Relaxed structures: ZrO2

In ZrO2, every Zr atom was replaced by Ti, V or Hf. Each began in the structure of ZrO2, and the atoms and the lattice relaxed within its symmetry.

TiO2 (P42/mnm), held on the lattice of ZrO2, relaxed in PBEsol (VASP):
{"group": "P4_2/mnm", "cell": {"a": 4.854, "c": 3.243}, "sites": [["O", "4g", 0.1867, 0.1867, 0.5], ["Ti", "2a", 0, 0, 0]]}
